Relaxed structures: Ti2VZn

In Ti2VZn, a fraction x of the V atoms was replaced by Nb. Every composition used one cell of 12 atoms with 3 of these sites, and the atoms and the lattice relaxed.

Ti2VZn (Cmmm), relaxed in PBEsol (our DFT code):
{"group": "Cmmm", "cell": {"a": 4.408, "b": 4.409, "c": 6.11}, "sites": [["Ti", "4k", 0, 0, 0.237], ["V", "2b", 0, 0.5, 0], ["Zn", "2c", 0, 0.5, 0.5]]}

Ti2VZn (Cmmm), relaxed in SG4 (VASP):
{"group": "Cmmm", "cell": {"a": 4.409, "b": 4.41, "c": 6.151}, "sites": [["Ti", "4k", 0, 0, 0.2373], ["V", "2b", 0, 0.5, 0], ["Zn", "2c", 0, 0.5, 0.5]]}

Ti2VZn (Cmmm), relaxed in r2SCAN (our DFT code):
{"group": "Cmmm", "cell": {"a": 4.404, "b": 4.407, "c": 6.302}, "sites": [["Ti", "4k", 0, 0, 0.2377], ["V", "2b", 0, 0.5, 0], ["Zn", "2c", 0, 0.5, 0.5]]}

Ti2VZn (Cmmm), relaxed in HSE06 (our DFT code):
{"group": "Cmmm", "cell": {"a": 4.372, "b": 4.373, "c": 6.448}, "sites": [["Ti", "4k", 0, 0, 0.2319], ["V", "2b", 0, 0.5, 0], ["Zn", "2c", 0, 0.5, 0.5]]}

Ti2VZn (started in Cmmm), relaxed in optB88-vdW (SIESTA):
{"group": "P4/mmm", "cell": {"a": 3.143, "c": 6.207}, "sites": [["Ti", "2g", 0, 0, 0.2358], ["V", "1c", 0.5, 0.5, 0], ["Zn", "1d", 0.5, 0.5, 0.5]]}

Ti6NbV2Zn3 (Cmmm), relaxed in SG4 (VASP):
{"group": "Cmmm", "cell": {"a": 4.479, "b": 13.449, "c": 6.107}, "sites": [["Nb", "2b", 0, 0.5, 0], ["Ti", "4k", 0, 0, 0.2418], ["Ti", "8n", 0, 0.3298, 0.2415], ["V", "4i", 0, 0.1683, 0], ["Zn", "2c", 0, 0.5, 0.5], ["Zn", "4j", 0, 0.1643, 0.5]]}

Ti6NbV2Zn3 (Cmmm), relaxed in r2SCAN (our DFT code):
{"group": "Cmmm", "cell": {"a": 4.482, "b": 13.46, "c": 6.237}, "sites": [["Nb", "2b", 0, 0.5, 0], ["Ti", "4k", 0, 0, 0.242], ["Ti", "8n", 0, 0.3299, 0.2421], ["V", "4i", 0, 0.1692, 0], ["Zn", "2c", 0, 0.5, 0.5], ["Zn", "4j", 0, 0.1642, 0.5]]}

Ti6NbV2Zn3 (Cmmm), relaxed in HSE06 (our DFT code):
{"group": "Cmmm", "cell": {"a": 4.447, "b": 13.341, "c": 6.411}, "sites": [["Nb", "2b", 0, 0.5, 0], ["Ti", "4k", 0, 0, 0.2362], ["Ti", "8n", 0, 0.3295, 0.2359], ["V", "4i", 0, 0.1689, 0], ["Zn", "2c", 0, 0.5, 0.5], ["Zn", "4j", 0, 0.164, 0.5]]}

Ti6NbV2Zn3 (Cmmm), relaxed in optB88-vdW (SIESTA):
{"group": "Cmmm", "cell": {"a": 4.516, "b": 13.568, "c": 6.158}, "sites": [["Nb", "2b", 0, 0.5, 0], ["Ti", "4k", 0, 0, 0.2406], ["Ti", "8n", 0, 0.3298, 0.2397], ["V", "4i", 0, 0.1686, 0], ["Zn", "2c", 0, 0.5, 0.5], ["Zn", "4j", 0, 0.1644, 0.5]]}

Ti2NbZn (Cmmm), relaxed in PBEsol (our DFT code):
{"group": "Cmmm", "cell": {"a": 4.584, "b": 4.598, "c": 6.054}, "sites": [["Nb", "2b", 0, 0.5, 0], ["Ti", "4k", 0, 0, 0.2486], ["Zn", "2c", 0, 0.5, 0.5]]}

Ti2NbZn (Cmmm), relaxed in SG4 (VASP):
{"group": "Cmmm", "cell": {"a": 4.584, "b": 4.598, "c": 6.084}, "sites": [["Nb", "2b", 0, 0.5, 0], ["Ti", "4k", 0, 0, 0.2488], ["Zn", "2c", 0, 0.5, 0.5]]}

Ti2NbZn (Cmmm), relaxed in r2SCAN (our DFT code):
{"group": "Cmmm", "cell": {"a": 4.604, "b": 4.616, "c": 6.182}, "sites": [["Nb", "2b", 0, 0.5, 0], ["Ti", "4k", 0, 0, 0.2493], ["Zn", "2c", 0, 0.5, 0.5]]}

Ti2NbZn (Cmmm), relaxed in HSE06 (our DFT code):
{"group": "Cmmm", "cell": {"a": 4.585, "b": 4.591, "c": 6.305}, "sites": [["Nb", "2b", 0, 0.5, 0], ["Ti", "4k", 0, 0, 0.2445], ["Zn", "2c", 0, 0.5, 0.5]]}
